Crystal record: Sr2PrSbO6 (P21/c)

The starting structure is a calculated one from the Open Quantum Materials Database.

The geometry is from PBEsol (our DFT code, 420 eV cutoff) under symmetry constraints. Values from the machine-learned potential SevenNet-l3i5 and r2SCAN (VASP) follow a separate relaxation.

Computing times, on virtual CPUs of a shared AMD EPYC server
Method | k-points | One run
PBEsol (our DFT code) | 4×3×3 | 27 s on 4 CPUs
r2SCAN (VASP) | 4×3×3 | not given
HSE06 (VASP) | 2×2×2 | not given
HSE06 (our DFT code) | 2×2×2 | 6.6 min on 16 CPUs
SevenNet-l3i5 | n/a | under 1 s on 1 CPU
One run is the wall time to compute the 20-atom cell from scratch, at fixed geometry with those k-points, plus any analysis of its bands, orbitals and charges, which differs between methods. Semilocal runs correct the energies, forces and stresses of HSE06 (our DFT code) for a coarse k-mesh, and a single run's time leaves them out.

PBEsol often misses the gap of magnetic compounds like this one. PBEsol: Without U the 4f levels lie too near the Fermi level. r2SCAN: Without U the 4f levels lie too near the Fermi level. The spins were started parallel, and another order may lie lower.

data_Sr2PrSbO6
_symmetry_space_group_name_H-M 'P21/c'
_symmetry_Int_Tables_number 14
_cell_length_a 5.85
_cell_length_b 5.974
_cell_length_c 10.16
_cell_angle_alpha 90
_cell_angle_beta 124.8
_cell_angle_gamma 90
loop_
_atom_site_label
_atom_site_fract_x
_atom_site_fract_y
_atom_site_fract_z
O1 0.1766 0.9688 0.2678
O2 0.2702 0.3072 0.0461
O3 0.3633 0.7762 0.0513
Sr1 0.7382 0.0437 0.2501
Sb1 0.5 0 0.5
Pr1 0 0 0

Sr has 8 O at 2.51 to 2.97 Å; Pr has 6 O at 2.29 to 2.30 Å; Sb has 6 O at 2.02 to 2.03 Å.

At 0 K, SevenNet-l3i5 finds no imaginary vibration in a supercell of 80 atoms.

Formation energy (eV/atom): PBEsol gives −2.666, SevenNet-l3i5 gives −2.597, r2SCAN gives −2.951
Bulk modulus (GPa): SevenNet-l3i5 gives 121

LDA+U in the program VASP has no result, as it failed a test of convergence.